Computed properties of Sr3Pt4Ge2 (C2/m)

The starting structure is a calculated one from the Alexandria database (agm003337521).

Method
Our DFT code relaxed the cell in r2SCAN, with our DFT code's soft PAW datasets, plane waves to 500 eV, Gaussian smearing of 0.1 eV. A copy was also relaxed with PBEsol (our DFT code), the machine-learned potential PET-MAD-S 1.6 and r2SCAN+D3(BJ) (our DFT code).

Computing times, on virtual CPUs of a shared AMD EPYC server
Method | k-points | One run
r2SCAN (our DFT code) | 9×9×4 | 2.3 min on 1 CPU
r2SCAN (VASP) | 9×9×4 | not given
PBEsol (our DFT code) | 9×9×4 | 1.7 min on 1 CPU
r2SCAN+D3(BJ) (our DFT code) | 9×9×4 | 88 s on 1 CPU
HSE06 (our DFT code) | 9×9×4 | 66 s on 12 CPUs
HSEsol (our DFT code) | 9×9×4 | 66 s on 12 CPUs
PET-MAD-S 1.6 | n/a | under 1 s on 1 CPU
One run is the wall time to compute the 9-atom cell from scratch, at fixed geometry with those k-points, plus any analysis of its bands, orbitals and charges, which differs between methods.

The density of states is a broadened average over interpolated bands, and can be 20% or more from the value at the Fermi level itself.

Structure
data_Sr3Pt4Ge2
_symmetry_space_group_name_H-M 'C2/m'
_symmetry_Int_Tables_number 12
_cell_length_a 11.529
_cell_length_b 4.307
_cell_length_c 9.135
_cell_angle_alpha 90
_cell_angle_beta 112.13
_cell_angle_gamma 90
loop_
_atom_site_label
_atom_site_fract_x
_atom_site_fract_y
_atom_site_fract_z
Ge1 0.6601 0 0.2992
Sr1 0 0 0
Sr2 0.3837 0 0.3071
Pt1 0.1632 0 0.4279
Pt2 0.7221 0 0.0694

Properties
Property | r2SCAN | PBEsol | PET-MAD-S 1.6 | r2SCAN+D3(BJ)
Formation energy (eV/atom) | −0.906 | −0.798 | −0.925 | −0.890
Volume per atom (Å³) | 23.34 | 22.76 | 23.38 | 22.86
Bulk modulus (GPa) | n/a | 70 | 69 | n/a
Density of states at E_F (states/eV per atom) | 0.39 | 0.40 | n/a | 0.39
Shear modulus (GPa) | n/a | 21 | 22 | n/a
Debye temperature from elasticity (K) | n/a | 174 | 181 | n/a
Highest phonon at Γ (cm⁻¹) | n/a | 237 | 241 | n/a

It has no band gap in r2SCAN. It has none in HSE06 or HSEsol either.

Stability
At 0 K, PBEsol finds no imaginary vibration at the zone centre.